Cubic ZnNi2Sb from first principles

This crystal was derived from MgPd2Sb (Fm-3m) by replacing Pd by Ni, then replacing Mg by Zn.

r2SCAN: meta-GGA DFT (our DFT code), gave the structure
HSE06: hybrid DFT (our DFT code), relaxed for itself
PBEsol: plane-wave DFT (our DFT code), relaxed for itself

Computing times, on virtual CPUs of a shared AMD EPYC server
Method | k-points | One run
r2SCAN (our DFT code) | 12×12×12 | 21 s on 1 CPU
r2SCAN (GPAW) | 12×12×12 | not given
PBEsol (our DFT code) | 12×12×12 | 14 s on 1 CPU
MS2 (GPAW) | 12×12×12 | not given
OFR2 (VASP) | 12×12×12 | not given
HSE06 (our DFT code) | 10×10×10 | 31 s on 6 CPUs
RPA@r2SCAN (VASP) | n/a | not given
PBEsol+DMFT (w2dynamics) | 18×18×18 | not given
One run is the wall time to compute the 4-atom cell from scratch, at fixed geometry with those k-points, plus any analysis of its bands, orbitals and charges, which differs between methods. The RPA's time for a cell covers about twenty starts of its program, on the primitive cell and several k-meshes, which count as one run. DMFT's k-points and times are for primitive cells, which can have fewer atoms, and one run covers its bands and all the iterations of its loop.

The properties listed below are for a state with no moment on Ni. HSE06 tends to make a metal's bands too wide and its moments too large, so a GGA is often nearer to measurement. The density of states is a broadened average over interpolated bands, and can be 20% or more from the value at the Fermi level itself.

{"space_group": "Fm-3m (No. 225)", "abc_angstrom": [6.018, 6.018, 6.018], "angles": [90, 90, 90], "sites": [["Zn", "4a", 0, 0, 0], ["Ni", "8c", 0.25, 0.25, 0.25], ["Sb", "4b", 0, 0, 0.5]]}

Formation energy (eV/atom): r2SCAN gives −0.077, HSE06 gives −0.216, PBEsol gives −0.138
Volume per atom (Å³): r2SCAN gives 13.62, HSE06 gives 13.63, PBEsol gives 13.49
Bulk modulus (GPa): HSE06 gives 135, PBEsol gives 150
Density of states at E_F (states/eV per atom): r2SCAN gives 0.34, HSE06 gives 0.27, PBEsol gives 0.35
Shear modulus (GPa): PBEsol gives 30
Debye temperature from elasticity (K): PBEsol gives 252

It has no band gap in r2SCAN. It has none in HSE06 either. Dynamical mean-field theory (PBEsol+DMFT in w2dynamics; U = 8.5 eV and J = 0.93 eV on Ni d; a static U of 2 eV on Sb p) describes the paramagnet at 600 K. Such results depend on U and J, and some true Mott insulators stay metals. The paramagnet is a Fermi liquid. It has a mass enhancement of 1.2 and no large unscreened d moment.

At 0 K, r2SCAN finds no imaginary vibration at the zone centre, though the machine-learned potential SevenNet-0 finds almost no stiffness against one strain. The RPA's numerical error is about 5 meV per atom in a crystal with a clear gap and 15 in one without, or at times three times that, so it doesn't resolve smaller differences. Its formation energies count from magnetic elements whose own energies can be 0.1 to 0.2 eV per atom off. In RPA@r2SCAN (VASP), at the r2SCAN geometry, this crystal's formation energy from the elements is −0.134 eV/atom.